Relaxed structures: TaWGeSi3

One point defect at a time was put into TaWGeSi3: Si vacancy (next to 1 Ge, 4 Si, 1 Ta and 4 W); Si-on-Ge antisite; W-on-Ta antisite. The perfect cell has 24 atoms. Its lattice was held, and the atoms relaxed.

A neutral Si vacancy (next to 1 Ge, 4 Si, 1 Ta and 4 W) in TaWGeSi3 (P4mm), 24-atom cell, relaxed in r2SCAN:
{"group": "I4mm", "cell": {"a": 6.533, "c": 16.128}, "sites": [["Ge", "2a", 0, 0, 0.1812], ["Ge", "2a", 0, 0, 0.6664], ["Ge", "4b", 0, 0.5, 0.1683], ["Si", "2a", 0, 0, 0.8345], ["Si", "4b", 0, 0.5, 0.3318], ["Si", "8c", 0.2466, 0.2466, 0.0821], ["Si", "8c", 0.2493, 0.2493, 0.413], ["Ta", "2a", 0, 0, 0.5011], ["Ta", "2a", 0, 0, 0.9993], ["Ta", "4b", 0, 0.5, 0.4988], ["W", "8c", 0.2419, 0.2419, 0.7514]]}

A neutral Si vacancy (next to 1 Ge, 4 Si, 1 Ta and 4 W) in TaWGeSi3 (P4mm), 24-atom cell, relaxed in PBEsol:
{"group": "I4mm", "cell": {"a": 6.508, "c": 16.136}, "sites": [["Ge", "2a", 0, 0, 0.1808], ["Ge", "2a", 0, 0, 0.6665], ["Ge", "4b", 0, 0.5, 0.1682], ["Si", "2a", 0, 0, 0.8348], ["Si", "4b", 0, 0.5, 0.3319], ["Si", "8c", 0.2464, 0.2464, 0.0823], ["Si", "8c", 0.2476, 0.2476, 0.4127], ["Ta", "2a", 0, 0, 0.5015], ["Ta", "2a", 0, 0, 0.9991], ["Ta", "4b", 0, 0.5, 0.4988], ["W", "8c", 0.2425, 0.2425, 0.7515]]}

A neutral Si-on-Ge antisite in TaWGeSi3 (P4mm), 24-atom cell, relaxed in r2SCAN:
{"group": "I4mm", "cell": {"a": 6.533, "c": 16.128}, "sites": [["Ge", "2a", 0, 0, 0.1685], ["Ge", "4b", 0, 0.5, 0.1683], ["Si", "2a", 0, 0, 0.3325], ["Si", "2a", 0, 0, 0.6699], ["Si", "2a", 0, 0, 0.8322], ["Si", "4b", 0, 0.5, 0.3329], ["Si", "8c", 0.247, 0.247, 0.5822], ["Si", "8c", 0.2499, 0.2499, 0.9148], ["Ta", "2a", 0, 0, 0.4996], ["Ta", "2a", 0, 0, 0.9997], ["Ta", "4b", 0, 0.5, 0.499], ["W", "8c", 0.2481, 0.2481, 0.7523]]}

A neutral Si-on-Ge antisite in TaWGeSi3 (P4mm), 24-atom cell, relaxed in PBEsol:
{"group": "I4mm", "cell": {"a": 6.508, "c": 16.136}, "sites": [["Ge", "2a", 0, 0, 0.1683], ["Ge", "4b", 0, 0.5, 0.168], ["Si", "2a", 0, 0, 0.3326], ["Si", "2a", 0, 0, 0.6695], ["Si", "2a", 0, 0, 0.8325], ["Si", "4b", 0, 0.5, 0.333], ["Si", "8c", 0.2472, 0.2472, 0.5824], ["Si", "8c", 0.2499, 0.2499, 0.9148], ["Ta", "2a", 0, 0, 0.4996], ["Ta", "2a", 0, 0, 0.9997], ["Ta", "4b", 0, 0.5, 0.499], ["W", "8c", 0.2481, 0.2481, 0.7522]]}

A neutral W-on-Ta antisite in TaWGeSi3 (P4mm), 24-atom cell, relaxed in r2SCAN:
{"group": "I4mm", "cell": {"a": 6.533, "c": 16.128}, "sites": [["Ge", "2a", 0, 0, 0.1684], ["Ge", "2a", 0, 0, 0.669], ["Ge", "4b", 0, 0.5, 0.1684], ["Si", "2a", 0, 0, 0.3333], ["Si", "2a", 0, 0, 0.8336], ["Si", "4b", 0, 0.5, 0.3334], ["Si", "8c", 0.2473, 0.2473, 0.5802], ["Si", "8c", 0.2479, 0.2479, 0.4154], ["Ta", "2a", 0, 0, 0.9991], ["Ta", "4b", 0, 0.5, 0.4991], ["W", "2a", 0, 0, 0.4986], ["W", "8c", 0.2499, 0.2499, 0.2534]]}

A neutral W-on-Ta antisite in TaWGeSi3 (P4mm), 24-atom cell, relaxed in PBEsol:
{"group": "I4mm", "cell": {"a": 6.508, "c": 16.136}, "sites": [["Ge", "2a", 0, 0, 0.1681], ["Ge", "2a", 0, 0, 0.6688], ["Ge", "4b", 0, 0.5, 0.1682], ["Si", "2a", 0, 0, 0.3334], ["Si", "2a", 0, 0, 0.8337], ["Si", "4b", 0, 0.5, 0.3335], ["Si", "8c", 0.2475, 0.2475, 0.5805], ["Si", "8c", 0.2481, 0.2481, 0.4154], ["Ta", "2a", 0, 0, 0.9991], ["Ta", "4b", 0, 0.5, 0.4991], ["W", "2a", 0, 0, 0.4986], ["W", "8c", 0.2499, 0.2499, 0.2533]]}
